Relaxed structures: NiCu

Films of NiCu with (10-10) faces were cut to different thicknesses. Each has the bulk's composition, and bare surfaces. Indices refer to the conventional cell of the ordered crystal (R-3m). On the cubic axes of the simpler crystal in which Ni and Cu aren't told apart, (10-10) is of the type {211}. The in-plane lattice was held at the bulk's, and all atoms relaxed.

The (10-10) surface of NiCu (R-3m), 6.4 Å film, relaxed in PBEsol:
18
Lattice="2.4719 0 0 0 12.1924 0 0 0 18.7052" pbc="T T F"
Cu 1.236 2.06 6.627
Ni 1.236 8.26 6.653
Cu 0 10.262 7.179
Ni 0 4.052 7.298
Cu 1.236 6.106 7.757
Ni 1.236 0.027 7.952
Cu 0 2.027 8.742
Ni 0 8.127 8.656
Ni 1.236 4.064 9.353
Cu 1.236 10.16 9.353
Ni 0 0.001 10.049
Cu 0 6.101 9.964
Ni 1.236 8.101 10.753
Cu 1.236 2.022 10.948
Ni 0 4.076 11.408
Cu 0 10.058 11.526
Cu 1.236 6.068 12.078
Ni 1.236 12.06 12.052
